Computed properties of MoRuHg (I4mm)

MoRuHg was modelled from TaRuAu (I4mm) by replacing Ta by Mo, then replacing Au by Hg.

Method
The geometry is from r2SCAN (our DFT code, 500 eV cutoff) under symmetry constraints. Values from the hybrid HSE06 (our DFT code) and PBEsol (our DFT code) follow a separate relaxation.

Computing times, on virtual CPUs of a shared AMD EPYC server
Method | k-points | One run
r2SCAN (our DFT code) | 11×11×11 | 49 s on 1 CPU
r2SCAN (VASP) | 11×11×11 | not given
PBEsol (our DFT code) | 11×11×11 | 30 s on 1 CPU
OFR2 (VASP) | 11×11×11 | not given
LAK (VASP) | 11×11×11 | not given
HSE06 (our DFT code) | 9×9×9 | 92 s on 4 CPUs
HSE12s (our DFT code) | 9×9×9 | 42 s on 4 CPUs
RPA@r2SCAN (VASP) | n/a | not given
One run is the wall time to compute the 3-atom cell from scratch, at fixed geometry with those k-points, plus any analysis of its bands, orbitals and charges, which differs between methods. The RPA's time for a cell covers about twenty starts of its program, on the primitive cell and several k-meshes, which count as one run.

The cell's proportions changed by 47% as it relaxed. HSE06 tends to make a metal's bands too wide and its moments too large, so a GGA is often nearer to measurement. The density of states is a broadened average over interpolated bands, and can be 20% or more from the value at the Fermi level itself.

Structure
data_MoRuHg
_symmetry_space_group_name_H-M 'I4mm'
_symmetry_Int_Tables_number 107
_cell_length_a 2.947
_cell_length_b 2.947
_cell_length_c 11.546
_cell_angle_alpha 90
_cell_angle_beta 90
_cell_angle_gamma 90
loop_
_atom_site_label
_atom_site_fract_x
_atom_site_fract_y
_atom_site_fract_z
Ru1 0 0 0.633
Mo1 0 0 0.0074
Hg1 0 0 0.3168

Stability
At 0 K, r2SCAN finds no imaginary vibration at the zone centre. In r2SCAN it is unstable against its elements. The RPA's numerical error is about 5 meV per atom in a crystal with a clear gap and 15 in one without, or at times three times that, so it doesn't resolve smaller differences. In RPA@r2SCAN (VASP), at the r2SCAN geometry, this crystal's formation energy from the elements is 0.248 eV/atom.

Properties
Formation energy (eV/atom): r2SCAN gives 0.275, HSE06 gives 0.260, PBEsol gives 0.224
Volume per atom (Å³): r2SCAN gives 16.72, HSE06 gives 16.52, PBEsol gives 16.32
Bulk modulus (GPa): HSE06 gives 162, PBEsol gives 174
Density of states at E_F (states/eV per atom): r2SCAN gives 0.72, HSE06 gives 0.58, PBEsol gives 0.77
Shear modulus (GPa): HSE06 gives 80, PBEsol gives 79
Debye temperature from elasticity (K): HSE06 gives 320, PBEsol gives 318

It has no band gap in r2SCAN, and the states at the Fermi level are mainly Mo d and Ru d. It has none in HSE06 or HSE12s either. LAK in the program VASP disagrees on the formation energy, giving 0.462 eV/atom.